Crystal record: W3TiRh2 (Fmm2)

This crystal was derived from W3MoRh2 (Fmm2; itself made from Ta3MoCo2 by substitution) by replacing Mo by Ti.

Method
We optimised the atoms and lattice with plane-wave r2SCAN, keeping the symmetry. For comparison we relaxed it with the hybrid HSE06.

Computing times, on virtual CPUs of a shared AMD EPYC server
Method | k-points | One run
r2SCAN | 10×10×10 | 96 s on 1 CPU
r2SCAN+SOC | 10×10×10 | 3.1 min on 2 CPUs
HSE06 | 8×8×8 | 63 s on 6 CPUs
One run is the wall time to compute the 6-atom cell from scratch, at fixed geometry with those k-points, plus any analysis of its bands, orbitals and charges, which differs between methods.

The plasma energy is the unscreened one, from the bands' slopes on the Fermi surface, which was sampled on a fine grid of its own, and not on the k-mesh. It is not the plasmon's energy, which is shifted by transitions between bands. Among metals that have been measured, Drude fits to optical data mostly come within 10% of such values for simple and noble metals. They are up to about 40% lower for transition metals and their compounds, and lower still for strongly correlated ones. The mean over directions is a root mean square. Spin-orbit coupling can matter with W: in tests on metals with 5d elements, it lowered the plasma energy by 5% typically and 17% at most. The product ρλ of resistivity and mean free path follows from the Fermi surface alone, which was sampled on a fine grid of its own, and not on the k-mesh. It assumes one mean free path λ for all electrons, and gives neither ρ nor λ by itself. The smaller it is, the less resistivity a thin film's or wire's surfaces add. As a guide to real films it is rough: among metals that have been measured, fits to resistivity against thickness match it for some, and are larger for most, at times tenfold. The mean over directions is a harmonic one. Spin-orbit coupling can matter with W: in tests on W and Pt, it raised ρλ by 10 to 25%. HSE06 tends to make a metal's bands too wide and its moments too large, so a GGA is often nearer to measurement.

Structure
The crystal is orthorhombic (Fmm2). Its primitive cell in JSON:
{"lattice_angstrom": [[0.0, 4.24, 4.3922], [2.5271, 0.0, 4.3922], [2.5271, 4.24, 0.0]], "species": ["Ti", "Rh", "Rh", "W", "W", "W"], "fractional": [[0.1594, 0.1594, 0.8406], [0.2466, 0.2466, 0.2534], [0.7466, 0.7466, 0.7534], [0.8542, 0.8542, 0.1458], [0.648, 0.3452, 0.6548], [0.3452, 0.648, 0.352]]}

Properties
Property | r2SCAN | HSE06
Formation energy (eV/atom) | 0.009 | −0.028
Volume per atom (Å³) | 15.69 | 15.54
Drude plasma energy (mean over directions), in eV | 3.11 | n/a
Resistivity times mean free path, ρλ (mean over directions), in 10⁻¹⁶ Ω m² | 14.4 | n/a

It has no band gap in r2SCAN. It has none in HSE06 either.

Stability
At 0 K, PBEsol in a DFT program finds it unstable, with imaginary vibration at the zone centre (down to 29i cm⁻¹).